Crystal record: MoCo2Ni (Pmm2)

MoCo2Ni was derived from MnCo2Ni (Pmm2; itself made from NiFe by substitution) by replacing Mn by Mo.

PBE: plane-wave DFT, gave the structure
PET-OMat-S: machine-learned potential, relaxed for itself

Computing times, on virtual CPUs of a shared Intel Xeon (Granite Rapids) server
Method | k-points | Work | Runs | Total CPU time
PBE | 14×10×7 | 6 cells of 4 atoms, relaxed | 43 | 96 min
PET-OMat-S | n/a | 6 cells of 4 atoms, relaxed, some with phonons and elastic constants | 172 | 0.9 min
This crystal was computed as one of a series. A total includes any relaxation, mostly from another method's geometry, and further runs for band edges, spin states, other properties or references, whose cells and meshes can differ.

The Fermi velocity is from interpolated bands, which at times puts it 10 to 20% too low. The density of states is a broadened average over interpolated bands, and can be 20% or more from the value at the Fermi level itself. Bulk MoCo2Ni was computed with parallel spins. At its relaxed geometry under PBE, one antiparallel start ends within 15 meV per magnetic atom, so the true order is left open.

Property | Method and value
Formation energy (eV/atom) | PBE gives 0.052, PET-OMat-S gives 0.051
Spin moment per atom (μB) | PBE gives 0.53
Volume per atom (Å³) | PBE gives 11.93, PET-OMat-S gives 11.90
Bulk modulus (GPa) | PET-OMat-S gives 196
Density of states at E_F (states/eV per atom) | PBE gives 1.18
Mean Fermi velocity (10⁵ m/s) | PBE gives 2.4

It has no band gap in PBE. r2SCAN in a DFT program has no result, as it relaxes the parent to another structure.

At 0 K, PET-OMat-S finds no imaginary vibration in a supercell of 64 atoms. In PBE it is unstable against its elements.

data_MoCo2Ni
_symmetry_space_group_name_H-M 'Pmm2'
_symmetry_Int_Tables_number 25
_cell_length_a 2.586
_cell_length_b 3.618
_cell_length_c 5.102
_cell_angle_alpha 90
_cell_angle_beta 90
_cell_angle_gamma 90
loop_
_atom_site_label
_atom_site_fract_x
_atom_site_fract_y
_atom_site_fract_z
Mo1 0 0 0.9964
Co1 0.5 0.5 0.7364
Co2 0 0 0.5046
Ni1 0.5 0.5 0.2626